Crystal record: Na4TaO4 (I4/m)

Na4TaO4 was modelled from Na4IrO4 (I4/m) by replacing Ir by Ta.

The geometry is from PBE (VASP, 520 eV cutoff) under symmetry constraints. Values from the machine-learned potential SevenNet-0 follow a separate relaxation.

Computing times, on virtual CPUs of a shared server
Method | k-points | One run
PBE (VASP) | 8×8×8 | 86 s on 12 CPUs
LAK (VASP) | 8×8×8 | 15 min on 4 CPUs
SevenNet-0 | n/a | under 1 s on 1 CPU
One run is the wall time to compute the 9-atom cell from scratch, at fixed geometry with those k-points, plus any analysis of its bands, orbitals and charges, which differs between methods.

The cell's proportions changed by 39% as it relaxed. A machine-learned potential finds that this structure, once disturbed, distorts and gains at least 49 meV per atom. The density of states is a broadened average over interpolated bands, and can be 20% or more from the value at the Fermi level itself. The orbitals' densities at the program's own Fermi level add up to more than the PBE density of states. Two such values in three are over 10% too low, and some by half.

The crystal is tetragonal (I4/m). Its primitive cell in POSCAR format:
Na4TaO4
1.0
-4.2126 4.2126 1.9905
4.2126 -4.2126 1.9905
4.2126 4.2126 -1.9905
O Na Ta
4 4 1
Direct
0.7773 0.0678 0.8452
0.2227 0.9322 0.1548
0.9322 0.7773 0.7095
0.0678 0.2227 0.2905
0.3487 0.175 0.5237
0.6513 0.825 0.4763
0.825 0.3487 0.1738
0.175 0.6513 0.8262
0 0 0

At 0 K, SevenNet-0 finds a vibration that is very soft or unstable.

Formation energy (eV/atom): PBE gives −1.844, SevenNet-0 gives −1.820
Volume per atom (Å³): PBE gives 15.70, SevenNet-0 gives 15.76
Bulk modulus (GPa): SevenNet-0 gives 41
Density of states at E_F (states/eV per atom): PBE gives 0.05

It has no band gap in PBE, and the states at the Fermi level are mainly Ta d.